Crystal record: Hf4Ta4Se3S (I4mm)

Hf4Ta4Se3S was derived from TiTaSe (P4/nmm) by replacing 25% of the Se by S in an ordered pattern, then replacing Ti by Hf.

The DFT code relaxed the cell in r2SCAN+D3(BJ), with the DFT code's soft PAW datasets, plane waves to 500 eV, Gaussian smearing of 0.1 eV. A copy was also relaxed with the hybrid HSE06+D3(BJ) and rVV10.

Computing times, on virtual CPUs of a shared AMD EPYC server
Method | k-points | One run
r2SCAN+D3(BJ) | 7×7×7 | 3.1 min on 1 CPU
rVV10 | 7×7×7 | 2.1 min on 1 CPU
r2SCAN | 7×7×7 | 2 min on 2 CPUs
HSEsol | 7×7×7 | 85 s on 16 CPUs
HSE06+D3(BJ) | 7×7×7 | 76 s on 16 CPUs
One run is the wall time to compute the 12-atom cell from scratch, at fixed geometry with those k-points, plus any analysis of its bands, orbitals and charges, which differs between methods.

The formation energy's elemental references include the S8 molecule. HSE06+D3(BJ): In tests on layered crystals, this functional made a layer's own lattice about 1% too small, and put the layers about 3% too close. HSE06+D3(BJ) tends to make a metal's bands too wide and its moments too large, so a GGA is often nearer to measurement. The density of states is a broadened average over interpolated bands, and can be 20% or more from the value at the Fermi level itself.

The crystal is tetragonal (I4mm). Its primitive cell in POSCAR format:
Hf4Ta4Se3S
1.0
-3.4693 3.4693 0
-3.4693 -3.4693 0
3.4693 0 9.5924
Hf S Se Ta
4 1 3 4
Direct
0.8779 0.8779 0.2557
0.3778 0.3778 0.2556
0.6183 0.1183 0.7367
0.1183 0.6183 0.7367
0.0757 0.0757 0.6514
0.5637 0.5637 0.6273
0.4352 0.9352 0.3704
0.9352 0.4352 0.3704
0.2129 0.2129 0.9259
0.7119 0.7119 0.9238
0.2865 0.7865 0.073
0.7865 0.2865 0.073

Formation energy (eV/atom): r2SCAN+D3(BJ) gives −0.932, HSE06+D3(BJ) gives −0.983, rVV10 gives −0.757
Volume per atom (Å³): r2SCAN+D3(BJ) gives 19.24, HSE06+D3(BJ) gives 18.18, rVV10 gives 20.25
Bulk modulus (GPa): rVV10 gives 75
Density of states within 0.4 eV of E_F (states/eV per atom): r2SCAN+D3(BJ) gives 0.48, HSE06+D3(BJ) gives 0.37, rVV10 gives 0.57

It has no band gap in r2SCAN+D3(BJ), and the states at the Fermi level are mainly Ta d and Hf d. It has none in HSEsol or HSE06+D3(BJ) either.

At 0 K, r2SCAN+D3(BJ) finds no imaginary vibration at the zone centre.